Computed properties of WNi5PtCu5 (Cm)

WNi5PtCu5 was modelled from WPt6Cu5 (Cmmm) by replacing 83.3% of the Pt by Ni in an ordered pattern.

Structure relaxed by r2SCAN in the program VASP. Relaxed separately: the machine-learned potential SevenNet-l3i5.

Computing times, on virtual CPUs of a shared Intel Xeon server
Method | k-points | One run
r2SCAN (VASP) | 9×9×4 | 8.1 min on 16 CPUs
SevenNet-l3i5 | n/a | under 1 s on 1 CPU
One run is the wall time to compute the 12-atom cell from scratch, at fixed geometry with those k-points, plus any analysis of its bands, orbitals and charges, which differs between methods.

The properties listed below are for a state with no moment on Ni. The density of states is a broadened average over interpolated bands, and can be 20% or more from the value at the Fermi level itself. A review of the runs doubts the density of states, as the average over energy may be far from the value at the Fermi level itself, and can even change the other way.

Property | r2SCAN | SevenNet-l3i5
Formation energy (eV/atom) | −0.007 | −0.063
Volume per atom (Å³) | 11.74 | 12.11
Bulk modulus (GPa) | n/a | 188
Density of states within 0.4 eV of E_F (states/eV per atom) | 0.58 | n/a

It has no band gap in r2SCAN.

At 0 K, SevenNet-l3i5 finds no imaginary vibration in a supercell of 48 atoms. Its r2SCAN energy of mixing from WPt6Cu5 and WNi6Cu5 in the Cmmm structure is −4 meV/atom.

The crystal is monoclinic, Cm (No. 8), with a = 11.041 Å, b = 3.669 Å, c = 6.955 Å, β = 90.3°. Its sites are Cu 2a (0.0034, 0, 0.506), 2a (0.3291, 0, 0.990), 2a (0.6693, 0, 0.993), 2a (0.3346, 0, 0.512), 2a (0.6611, 0, 0.506); W 2a (0.0023, 0, 0.994); Ni 2a (0.5042, 0, 0.242), 2a (0.5001, 0, 0.756), 2a (0.1624, 0, 0.248), 2a (0.8352, 0, 0.749), 2a (0.1654, 0, 0.749); Pt 2a (0.8329, 0, 0.255).